Orthorhombic HgSnAsSb from first principles

This crystal was derived from CdSnAsSb (I212121) by replacing Cd by Hg.

We optimised the atoms and lattice with plane-wave r2SCAN in our DFT code, keeping the symmetry. For comparison we relaxed it with PBEsol (our DFT code).

Computing times, on virtual CPUs of a shared AMD EPYC server
Method | k-points | One run
r2SCAN (our DFT code) | 9×9×9 | 3.3 min on 2 CPUs
PBEsol (our DFT code) | 9×9×9 | 2 min on 2 CPUs
TM (VASP) | 9×9×9 | not given
HSE06 (our DFT code) | 9×9×9 | 3 min on 16 CPUs
One run is the wall time to compute the 8-atom cell from scratch, at fixed geometry with those k-points, plus any analysis of its bands, orbitals and charges, which differs between methods.

For the thermal conductivity, force constants were fitted to randomly displaced supercells, with k-meshes of their own, for the phonons' Boltzmann equation with three-phonon, four-phonon and isotope scattering. The crystal is perfect, ordered and at its 0 K volume, and conduction and scattering by electrons are left out. With r2SCAN or PBEsol, half of about 90 measured crystals came within a fifth and nine in ten within a factor of 2, not counting the softest and most anharmonic, for which no value is given. Heat that tunnels between modes is added, by Wigner's formula. Where a gap was too narrow for Born charges, long-range dipole forces are left out, which in tests changed a value by up to about 10%. Where vibrations are sensitive to thermal motion, as here, PBEsol has typically come out a sixth too low. A random alloy can conduct several times less than an ordered one, and tens of times less if its masses differ widely. A learned potential lacks long-range dipole forces, and is typically 10 to 25% from DFT.

{"space_group": "I212121 (No. 24)", "abc_angstrom": [6.338, 6.368, 12.56], "angles": [90, 90, 90], "sites": [["As", "4b", 0.25, 0.0053, 0], ["Hg", "4c", 0, 0.25, 0.6149], ["Sn", "4c", 0, 0.25, 0.1178], ["Sb", "4a", 0.7443, 0, 0.25]]}

At 0 K, r2SCAN finds no imaginary vibration at the zone centre.

Property | r2SCAN | PBEsol
Formation energy (eV/atom) | −0.001 | 0.041
Volume per atom (Å³) | 31.68 | 31.15
Mean lattice thermal conductivity at 300 K (W/(m K)) | 0.58 | 0.76
Bulk modulus (GPa) | n/a | 49

It has no band gap in r2SCAN. With a new fit of force constants to other supercells, with denser k-meshes, and a denser mesh of phonons, r2SCAN gives a mean lattice thermal conductivity at 300 K of 0.64 W/(m K).